Relaxed structures: NbW

The outermost plane of Nb on both faces of a (111) film of NbW was replaced by V, Mo or Ta. The film has 8 atoms in its cell. They relaxed, at the in-plane lattice that an earlier step gave it.

A (111) film of NbW, about 7 Å thick, relaxed in PBEsol (our DFT code):
8
Lattice="4.5263 0 0 -2.2632 3.9199 0 0 0 19.4716" pbc="T T F"
Nb 0 2.613 6.645
W 0 0 7.546
W 2.263 1.307 8.265
Nb 0 2.613 9.275
Nb 0 0 10.197
W 2.263 1.307 11.207
W 0 2.613 11.926
Nb 0 0 12.826

A (111) film of NbW, about 7 Å thick, relaxed in r2SCAN (VASP):
8
Lattice="4.5263 0 0 -2.2632 3.9199 0 0 0 19.4716" pbc="T T F"
Nb 0 2.613 6.589
W 0 0 7.508
W 2.263 1.307 8.239
Nb 0 2.613 9.27
Nb 0 0 10.202
W 2.263 1.307 11.232
W 0 2.613 11.964
Nb 0 0 12.883

A (111) film of NbW, about 7 Å thick, with V for the outermost Nb, spin-polarized, relaxed in PBEsol (our DFT code):
8
Lattice="4.5263 0 0 -2.2632 3.9199 0 0 0 19.1734" pbc="T T F"
V 0 2.613 6.679
W 0 0 7.399
W 2.263 1.307 8.108
Nb 0 2.613 9.133
Nb 0 0 10.041
W 2.263 1.307 11.065
W 0 2.613 11.775
V 0 0 12.494

A (111) film of NbW, about 7 Å thick, with V for the outermost Nb, spin-polarized, relaxed in r2SCAN (VASP) (doubtful):
8
Lattice="4.5263 0 0 -2.2632 3.9199 0 0 0 19.1734" pbc="T T F"
V 0 2.613 6.524
W 0 0 7.348
W 2.263 1.307 8.151
Nb 0 2.613 9.113
Nb 0 0 10.06
W 2.263 1.307 11.022
W 0 2.613 11.825
V 0 0 12.65

A (111) film of NbW, about 7 Å thick, with Mo for the outermost Nb, relaxed in PBEsol (our DFT code):
8
Lattice="4.5263 0 0 -2.2632 3.9199 0 0 0 19.1734" pbc="T T F"
Mo 0 2.613 6.62
W 0 0 7.355
W 2.263 1.307 8.089
Nb 0 2.613 9.13
Nb 0 0 10.044
W 2.263 1.307 11.084
W 0 2.613 11.818
Mo 0 0 12.554

A (111) film of NbW, about 7 Å thick, with Mo for the outermost Nb, relaxed in r2SCAN (VASP):
8
Lattice="4.5263 0 0 -2.2632 3.9199 0 0 0 19.1734" pbc="T T F"
Mo 0 2.613 6.572
W 0 0 7.329
W 2.263 1.307 8.071
Nb 0 2.613 9.118
Nb 0 0 10.055
W 2.263 1.307 11.102
W 0 2.613 11.844
Mo 0 0 12.602

A (111) film of NbW, about 7 Å thick, with Ta for the outermost Nb, relaxed in PBEsol (our DFT code):
8
Lattice="4.5263 0 0 -2.2632 3.9199 0 0 0 19.1734" pbc="T T F"
Ta 0 2.613 6.512
W 0 0 7.378
W 2.263 1.307 8.082
Nb 0 2.613 9.148
Nb 0 0 10.025
W 2.263 1.307 11.091
W 0 2.613 11.796
Ta 0 0 12.662

A (111) film of NbW, about 7 Å thick, with Ta for the outermost Nb, relaxed in r2SCAN (VASP):
8
Lattice="4.5263 0 0 -2.2632 3.9199 0 0 0 19.1734" pbc="T T F"
Ta 0 2.613 6.461
W 0 0 7.341
W 2.263 1.307 8.05
Nb 0 2.613 9.144
Nb 0 0 10.03
W 2.263 1.307 11.124
W 0 2.613 11.832
Ta 0 0 12.712
